Crystal record: CuAgF2 (Pmma)

CuAgF2 was derived from AgF (P63/mmc) by replacing 50% of the Ag by K in an ordered pattern, then replacing K by Cu.

We optimised the atoms and lattice with plane-wave r2SCAN in VASP, keeping the symmetry. We then ran MS2 (GPAW) on the result. For comparison we relaxed it with PBEsol (VASP) and the machine-learned potential SevenNet-0.

Computing times, on virtual CPUs of a shared Intel Xeon server
Method | k-points | One run
r2SCAN (VASP) | 7×13×7 | not given
r2SCAN (GPAW) | 7×13×7 | 4 min on 8 CPUs
PBEsol (VASP) | 7×13×7 | not given
MS2 (GPAW) | 7×13×7 | 3.6 min on 8 CPUs
SevenNet-0 | n/a | under 1 s on 1 CPU
One run is the wall time to compute the 8-atom cell from scratch, at fixed geometry with those k-points, plus any analysis of its bands, orbitals and charges, which differs between methods.

The cell's proportions changed by 33% as it relaxed. A machine-learned potential finds that this structure, once disturbed, distorts and gains at least 156 meV per atom. The density of states is a broadened average over interpolated bands, and can be 20% or more from the value at the Fermi level itself.

Formation energy (eV/atom): r2SCAN gives −1.038, PBEsol gives −0.795, SevenNet-0 gives −0.864
Volume per atom (Å³): r2SCAN gives 12.47, PBEsol gives 12.06, SevenNet-0 gives 12.84
Density of states at E_F (states/eV per atom): r2SCAN gives 0.74, PBEsol gives 0.74, MS2 gives 0.88
Highest phonon at Γ (cm⁻¹): SevenNet-0 gives 378

It has no band gap in r2SCAN, and the states at the Fermi level are mainly Cu d.

At 0 K, local-orbital PBEsol in the program SIESTA finds it unstable, with imaginary vibration at the zone centre (down to 198i cm⁻¹).

The crystal is orthorhombic (Pmma). Its primitive cell in extended XYZ format, in Å:
8
Lattice="0 0 -6.5377 1.498 -2.5946 0 -4.4116 -2.547 0" pbc="T T T"
F 0 0 0
F -1.457 -2.571 0
F 0 0 -3.269
F -1.457 -2.571 -3.269
Cu -2.908 -3.409 -4.903
Cu -0.006 -1.733 -1.634
Ag -1.479 -0.854 -4.903
Ag -2.933 -1.693 -1.634